TaNbSe5 (P2/m)

This crystal was built from TaNbO5 (P2/m; itself made from Ta2O5 by substitution) by replacing O by Se.

How was it computed?
The geometry is from PBEsol (Quantum ESPRESSO, 50 Ry cutoff) under symmetry constraints. Single-point runs followed with the hybrid HSE06@PBE (GPAW). Values from the machine-learned potential MACE-MPA-0 follow a separate relaxation.

Computing times, on virtual CPUs of a shared server
Method | k-points | One run
PBEsol (Quantum ESPRESSO) | 4×6×2 | 4.4 min on 8 CPUs
HSE06@PBE (GPAW) | 2×3×1 | not given
MACE-MPA-0 | n/a | under 1 s on 1 CPU
One run is the wall time to compute the 14-atom cell from scratch, at fixed geometry with those k-points, plus any analysis of its bands, orbitals and charges, which differs between methods.

The cell's proportions changed by 23% as it relaxed. The HSE06@PBE k-mesh misses a band edge, which was reached by a step of 0.37 eV along the PBEsol bands.

Where are the atoms?
The crystal is monoclinic (P2/m). Its primitive cell in extended XYZ format, in Å:
14
Lattice="0 -6.1813 0.0062 -3.9495 0 0 0 -0.0061 -16.0575" pbc="T T T"
Se 0 -2.374 -14.202
Se 0 -3.813 -1.85
Se 0 -5.47 -9.863
Se 0 -0.717 -6.188
Se -1.975 -1.91 -11.342
Se -1.975 -4.277 -4.709
Se -1.975 -4.989 -12.718
Se -1.975 -1.199 -3.334
Se -1.975 0 0
Se -1.975 -3.094 -8.026
Nb -1.975 -0.96 -13.797
Nb -1.975 -5.227 -2.254
Ta -1.975 -4.06 -10.281
Ta -1.975 -2.127 -5.771

What does the calculation predict?
Band gap (eV): PBEsol gives 0.17, HSE06@PBE gives 0.69
Formation energy (eV/atom): PBEsol gives −0.365, MACE-MPA-0 gives −0.419
Volume per atom (Å³): PBEsol gives 28.00, MACE-MPA-0 gives 29.51
Bulk modulus (GPa): MACE-MPA-0 gives 5

mBJ in the program VASP has no result, as it failed a test of convergence.

What is known of its stability?
At 0 K, MACE-MPA-0 finds it unstable, with imaginary vibration in a supercell of 56 atoms (down to 30i cm⁻¹).